Relaxed structures: PtS2

The amount of Fe in a sheet of PtS2 was varied, by putting it in place of one Pt atom in cells of 36, 21 and 12 atoms. In each cell the atoms and the in-plane lattice relaxed.

A sheet of PtS2, relaxed in r2SCAN (VASP):
3
Lattice="3.5378 0 0 -1.7689 3.0638 0 0 0 15.4746" pbc="T T F"
S 1.769 1.021 6.497
Pt 0 2.043 7.736
S 0 0 8.976

A sheet of PtS2, relaxed in PBEsol+U (Quantum ESPRESSO):
3
Lattice="3.5315 0 0 -1.7657 3.0583 0 0 0 15.4746" pbc="T T F"
S 1.766 1.019 6.518
Pt 0 2.039 7.736
S 0 0 8.954

A sheet of PtS2, relaxed in LAK (VASP):
3
Lattice="3.5641 0 0 -1.7821 3.0866 0 0 0 15.4746" pbc="T T F"
S 1.782 1.029 6.492
Pt 0 2.058 7.736
S 0 0 8.98

Fe substituting for Pt in a sheet of PtS2, 8.33% Fe, spin-polarized, relaxed in r2SCAN (VASP):
36
Lattice="0 12.2033 0 -10.5684 -6.1017 0 0 0 15.4746" pbc="T T F"
S -8.862 -5.053 6.509
S -7.05 -2.037 6.49
S -3.517 -2.029 6.493
S -8.809 1.01 6.493
S -5.277 1.019 6.493
S -1.706 1.049 6.509
S 0 4.004 6.509
S -7.051 4.073 6.493
S -3.518 4.065 6.49
S -5.291 7.121 6.493
S -1.76 7.111 6.493
S 0 10.175 6.49
Pt -7.067 -4.068 7.736
Pt -8.818 -1.036 7.736
Pt -5.284 -1.017 7.736
Pt -1.75 -0.998 7.736
Pt -7.046 2.034 7.736
Pt -3.501 2.034 7.736
Fe 0 2.034 7.736
Pt -8.818 5.104 7.736
Pt -5.284 5.085 7.736
Pt -1.75 5.066 7.736
Pt -3.523 8.136 7.736
Pt 0 8.136 7.736
S -8.862 -3.083 8.963
S -5.291 -3.053 8.98
S -7.051 -0.005 8.98
S -3.518 0.003 8.982
S 0 0.064 8.963
S -5.277 3.049 8.98
S -1.706 3.019 8.963
S -8.809 3.058 8.98
S -7.05 6.104 8.982
S -3.517 6.096 8.98
S 0 6.096 8.982
S -1.76 9.16 8.98

Fe substituting for Pt in a sheet of PtS2, 8.33% Fe, spin-polarized, relaxed in PBEsol (GPAW):
36
Lattice="0 12.1877 0 -10.5548 -6.0938 0 0 0 15.4746" pbc="T T F"
S -8.862 -5.04 6.536
S -7.042 -2.034 6.508
S -3.514 -2.026 6.51
S -8.798 1.009 6.51
S -5.271 1.017 6.51
S -1.693 1.054 6.536
S 0 3.986 6.536
S -7.041 4.068 6.51
S -3.513 4.059 6.508
S -5.284 7.111 6.51
S -1.757 7.103 6.51
S 0 10.163 6.508
Pt -7.06 -4.063 7.736
Pt -8.807 -1.036 7.736
Pt -5.277 -1.016 7.736
Pt -1.748 -0.996 7.736
Pt -7.037 2.031 7.736
Pt -3.495 2.031 7.736
Fe 0 2.031 7.736
Pt -8.807 5.098 7.736
Pt -5.277 5.078 7.736
Pt -1.748 5.058 7.736
Pt -3.518 8.125 7.736
Pt 0 8.125 7.736
S -8.862 -3.085 8.937
S 0 0.077 8.937
S -1.693 3.009 8.937
S -5.284 -3.048 8.963
S -7.041 -0.005 8.963
S -3.513 0.003 8.964
S -5.271 3.045 8.963
S -8.798 3.053 8.963
S -7.042 6.097 8.964
S -3.514 6.089 8.963
S 0 6.087 8.964
S -1.757 9.147 8.963

Fe substituting for Pt in a sheet of PtS2, 25% Fe, spin-polarized, relaxed in r2SCAN (VASP):
12
Lattice="6.9821 0 0 -3.4911 6.0467 0 0 0 15.4746" pbc="T T F"
S 1.696 1.037 6.504
S 5.287 1.037 6.504
S 0 3.973 6.504
S 3.491 4.031 6.475
Fe 0 2.016 7.736
Pt 3.491 2.016 7.736
Pt -1.746 5.039 7.736
Pt 1.746 5.039 7.736
S 3.491 0 8.997
S 0 0.058 8.969
S -1.696 2.995 8.969
S 1.696 2.995 8.969

Fe substituting for Pt in a sheet of PtS2, 25% Fe, spin-polarized, relaxed in PBEsol (GPAW):
12
Lattice="6.9568 0 0 -3.4784 6.0248 0 0 0 15.4746" pbc="T T F"
S 1.676 1.041 6.521
S 5.281 1.041 6.521
S 0 3.944 6.521
S 3.478 4.017 6.489
Fe 0 2.008 7.736
Pt 3.478 2.008 7.736
Pt -1.739 5.021 7.736
Pt 1.739 5.021 7.736
S 3.478 0 8.984
S 0 0.073 8.951
S -1.676 2.976 8.951
S 1.676 2.976 8.951

Fe substituting for Pt in a sheet of PtS2, 25% Fe, spin-polarized, relaxed in PBEsol+U (Quantum ESPRESSO):
12
Lattice="6.9894 0 0 -3.4947 6.053 0 0 0 15.4746" pbc="T T F"
S 1.718 1.026 6.518
S 5.271 1.026 6.518
S 0 4.001 6.518
S 3.495 4.035 6.497
Fe 0 2.018 7.736
Pt 3.495 2.018 7.736
Pt -1.747 5.044 7.736
Pt 1.747 5.044 7.736
S 0 0.034 8.955
S 3.495 0 8.975
S -1.718 3.01 8.955
S 1.718 3.01 8.955

Fe substituting for Pt in a sheet of PtS2, 25% Fe, spin-polarized, relaxed in LAK (VASP):
12
Lattice="7.0479 0 0 -3.524 6.1037 0 0 0 15.4746" pbc="T T F"
S 1.723 1.04 6.496
S 5.325 1.04 6.496
S 0 4.024 6.496
S 3.524 4.069 6.474
Fe 0 2.035 7.736
Pt 3.524 2.035 7.736
Pt -1.762 5.086 7.736
Pt 1.762 5.086 7.736
S 0 0.045 8.977
S 3.524 0 8.998
S -1.723 3.029 8.977
S 1.723 3.029 8.977
